Relaxed structures: Ti6PdSb

In Ti6PdSb, a fraction x of the Ti atoms was replaced by Hf. Every composition used one cell of 8 atoms with 6 of these sites, and the atoms and the lattice relaxed.

Ti6PdSb (Pm-3), relaxed in PBEsol (our DFT code):
{"group": "Pm-3", "cell": {"a": 5.071}, "sites": [["Pd", "1a", 0, 0, 0], ["Sb", "1b", 0.5, 0.5, 0.5], ["Ti", "6f", 0, 0.5, 0.2411]]}

Ti6PdSb (Pm-3), relaxed in LDA (VASP):
{"group": "Pm-3", "cell": {"a": 5.02}, "sites": [["Pd", "1a", 0, 0, 0], ["Sb", "1b", 0.5, 0.5, 0.5], ["Ti", "6f", 0, 0.5, 0.2402]]}

Ti6PdSb (Pm-3), relaxed in r2SCAN-L (VASP):
{"group": "Pm-3", "cell": {"a": 5.127}, "sites": [["Pd", "1a", 0, 0, 0], ["Sb", "1b", 0.5, 0.5, 0.5], ["Ti", "6f", 0, 0.5, 0.2424]]}

Ti6PdSb (Pm-3), relaxed in HISS (our DFT code):
{"group": "Pm-3", "cell": {"a": 5.105}, "sites": [["Pd", "1a", 0, 0, 0], ["Sb", "1b", 0.5, 0.5, 0.5], ["Ti", "6f", 0, 0.5, 0.242]]}

Ti6PdSb (Pm-3), relaxed in HSE06 (our DFT code):
{"group": "Pm-3", "cell": {"a": 5.108}, "sites": [["Pd", "1a", 0, 0, 0], ["Sb", "1b", 0.5, 0.5, 0.5], ["Ti", "6f", 0, 0.5, 0.2415]]}

Hf2Ti4PdSb (Pm), relaxed in PBEsol (our DFT code):
{"group": "Pm", "cell": {"a": 5.192, "b": 5.168, "c": 5.244, "beta": 90.12}, "sites": [["Hf", "1a", 0.4937, 0, 0.2368], ["Hf", "1b", 0.7664, 0.5, 0.0005], ["Pd", "1a", 0.0003, 0, 0.998], ["Sb", "1b", 0.4942, 0.5, 0.5056], ["Ti", "1a", 0.4939, 0, 0.7486], ["Ti", "1b", 0.2519, 0.5, 0.999], ["Ti", "2c", 0.9998, 0.2415, 0.5058]]}

Hf2Ti4PdSb (Pm), relaxed in HISS (our DFT code):
{"group": "Pm", "cell": {"a": 5.25, "b": 5.201, "c": 5.293, "beta": 90.2}, "sites": [["Hf", "1a", 0.4902, 0, 0.2359], ["Hf", "1b", 0.7683, 0.5, 0.9999], ["Pd", "1a", 0.9996, 0, 0.9972], ["Sb", "1b", 0.4961, 0.5, 0.5043], ["Ti", "1a", 0.4917, 0, 0.7492], ["Ti", "1b", 0.2523, 0.5, 0.9977], ["Ti", "2c", 0.0009, 0.2432, 0.5079]]}

Hf4Ti2PdSb (Pm), relaxed in PBEsol (our DFT code):
{"group": "Pm", "cell": {"a": 5.268, "b": 5.383, "c": 5.31, "beta": 90.18}, "sites": [["Hf", "1a", 0.235, 0, 0.4951], ["Hf", "1b", 0.0011, 0.5, 0.7621], ["Hf", "2c", 0.5055, 0.2445, 0.0002], ["Pd", "1a", 0.0006, 0, 0.0001], ["Sb", "1b", 0.5041, 0.5, 0.4957], ["Ti", "1a", 0.7482, 0, 0.496], ["Ti", "1b", 0, 0.5, 0.2506]]}

Hf4Ti2PdSb (Pm), relaxed in LDA (VASP):
{"group": "Pm", "cell": {"a": 5.213, "b": 5.325, "c": 5.258, "beta": 90.18}, "sites": [["Hf", "1a", 0.2334, 0, 0.4949], ["Hf", "1b", 0.0012, 0.5, 0.7636], ["Hf", "2c", 0.5058, 0.2439, 0], ["Pd", "1a", 0.001, 0, 0.9997], ["Sb", "1b", 0.5045, 0.5, 0.4953], ["Ti", "1a", 0.7482, 0, 0.4957], ["Ti", "1b", 0, 0.5, 0.2509]]}

Hf4Ti2PdSb (Pm), relaxed in r2SCAN-L (VASP):
{"group": "Pm", "cell": {"a": 5.327, "b": 5.443, "c": 5.366, "beta": 90.21}, "sites": [["Hf", "1a", 0.2353, 0, 0.4946], ["Hf", "1b", 0.0009, 0.5, 0.7612], ["Hf", "2c", 0.5058, 0.2448, 0.0003], ["Pd", "1a", 0.0009, 0, 0.9998], ["Sb", "1b", 0.5035, 0.5, 0.4963], ["Ti", "1a", 0.7476, 0, 0.4968], ["Ti", "1b", 0.0001, 0.5, 0.2506]]}

Hf4Ti2PdSb (Pm), relaxed in HISS (our DFT code):
{"group": "Pm", "cell": {"a": 5.335, "b": 5.45, "c": 5.356, "beta": 90.34}, "sites": [["Hf", "1a", 0.234, 0, 0.4928], ["Hf", "1b", 0.0007, 0.5, 0.7614], ["Hf", "2c", 0.5077, 0.2433, 0.0008], ["Pd", "1a", 0.0002, 0, 0.0005], ["Sb", "1b", 0.502, 0.5, 0.4974], ["Ti", "1a", 0.748, 0, 0.4964], ["Ti", "1b", 0.9996, 0.5, 0.2499]]}

Hf4Ti2PdSb (Pm), relaxed in HSE06 (our DFT code):
{"group": "Pm", "cell": {"a": 5.34, "b": 5.443, "c": 5.362, "beta": 90.25}, "sites": [["Hf", "1a", 0.2335, 0, 0.4932], ["Hf", "1b", 0.0009, 0.5, 0.7623], ["Hf", "2c", 0.5074, 0.2437, 0.0005], ["Pd", "1a", 0.0004, 0, 0.0005], ["Sb", "1b", 0.503, 0.5, 0.4968], ["Ti", "1a", 0.7477, 0, 0.4956], ["Ti", "1b", 0.9997, 0.5, 0.2506]]}

Hf5TiPdSb (Pmm2), relaxed in PBEsol (our DFT code):
{"group": "Pmm2", "cell": {"a": 5.389, "b": 5.419, "c": 5.323}, "sites": [["Hf", "1b", 0, 0.5, 0.2372], ["Hf", "2e", 0.2443, 0, 0.5045], ["Hf", "2h", 0.5, 0.2452, 0.0003], ["Pd", "1a", 0, 0, 0.0005], ["Sb", "1d", 0.5, 0.5, 0.5036], ["Ti", "1b", 0, 0.5, 0.749]]}

Hf5TiPdSb (Pmm2), relaxed in HISS (our DFT code):
{"group": "Pmm2", "cell": {"a": 5.465, "b": 5.475, "c": 5.385}, "sites": [["Hf", "1b", 0, 0.5, 0.2374], ["Hf", "2e", 0.243, 0, 0.5059], ["Hf", "2h", 0.5, 0.2444, 0.0001], ["Pd", "1a", 0, 0, 0.9996], ["Sb", "1d", 0.5, 0.5, 0.5019], ["Ti", "1b", 0, 0.5, 0.7492]]}

Hf6PdSb (Pm-3), relaxed in PBEsol (our DFT code):
{"group": "Pm-3", "cell": {"a": 5.43}, "sites": [["Hf", "6f", 0, 0.5, 0.245], ["Pd", "1a", 0, 0, 0], ["Sb", "1b", 0.5, 0.5, 0.5]]}

Hf6PdSb (Pm-3), relaxed in LDA (VASP):
{"group": "Pm-3", "cell": {"a": 5.374}, "sites": [["Hf", "6f", 0, 0.5, 0.2445], ["Pd", "1a", 0, 0, 0], ["Sb", "1b", 0.5, 0.5, 0.5]]}

Hf6PdSb (Pm-3), relaxed in r2SCAN-L (VASP):
{"group": "Pm-3", "cell": {"a": 5.488}, "sites": [["Hf", "6f", 0, 0.5, 0.2452], ["Pd", "1a", 0, 0, 0], ["Sb", "1b", 0.5, 0.5, 0.5]]}

Hf6PdSb (Pm-3), relaxed in HISS (our DFT code):
{"group": "Pm-3", "cell": {"a": 5.499}, "sites": [["Hf", "6f", 0, 0.5, 0.2441], ["Pd", "1a", 0, 0, 0], ["Sb", "1b", 0.5, 0.5, 0.5]]}
